Monoclinic In2GaAsPSb from first principles

This crystal was derived from In2GaAs2Sb (Cm; itself made from InAs by substitution) by replacing 50% of the As by P in an ordered pattern.

How was it computed?
r2SCAN: meta-GGA DFT (our DFT code), gave the structure
HSE06: hybrid DFT (our DFT code), relaxed for itself
PBEsol: plane-wave DFT (our DFT code), relaxed for itself

Computing times, on virtual CPUs of a shared AMD EPYC server
Method | k-points | One run
r2SCAN (our DFT code) | 7×7×5 | 88 s on 1 CPU
r2SCAN (VASP) | 7×7×5 | not given
PBEsol (our DFT code) | 7×7×5 | 58 s on 1 CPU
mBJ (VASP) | 7×7×5 | not given
HSE06 (our DFT code) | 4×4×3 | 85 s on 1 CPU
HISS (our DFT code) | 4×4×3 | 83 s on 1 CPU
One run is the wall time to compute the 6-atom cell from scratch, at fixed geometry with those k-points, plus any analysis of its bands, orbitals and charges, which differs between methods. Semilocal runs correct the energies, forces and stresses of HSE06 (our DFT code) and HISS (our DFT code) for a coarse k-mesh, and a single run's time leaves them out.

Spin-orbit coupling is left out of the properties listed below, though the crystal holds Sb. The formation energy's elemental references include orthorhombic P. The HSE06 k-mesh is coarse, which can put its gap about 0.05 eV off.

Where are the atoms?
data_In2GaAsPSb
_symmetry_space_group_name_H-M 'Cm'
_symmetry_Int_Tables_number 8
_cell_length_a 14.136
_cell_length_b 4.261
_cell_length_c 6.044
_cell_angle_alpha 90
_cell_angle_beta 114.91
_cell_angle_gamma 90
loop_
_atom_site_label
_atom_site_fract_x
_atom_site_fract_y
_atom_site_fract_z
Ga1 0.1543 0 0.9
P1 0.009 0 0.9972
As1 0.6634 0 0.6869
In1 0.5112 0 0.2408
In2 0.8356 0 0.6138
Sb1 0.3265 0 0.3112

What does the calculation predict?
Property | r2SCAN | HSE06 | PBEsol
Band gap (eV) | 0.14 | 0.46 | 0.00
Formation energy (eV/atom) | −0.318 | −0.302 | −0.165
Volume per atom (Å³) | 27.51 | 27.51 | 27.18
Bulk modulus (GPa) | n/a | n/a | 57

The r2SCAN gap is so narrow that the bands may be crossed or inverted. The hybrid HISS in our DFT code disagrees on the band gap, giving 0.88 eV.

What is known of its stability?
At 0 K, r2SCAN finds no imaginary vibration at the zone centre.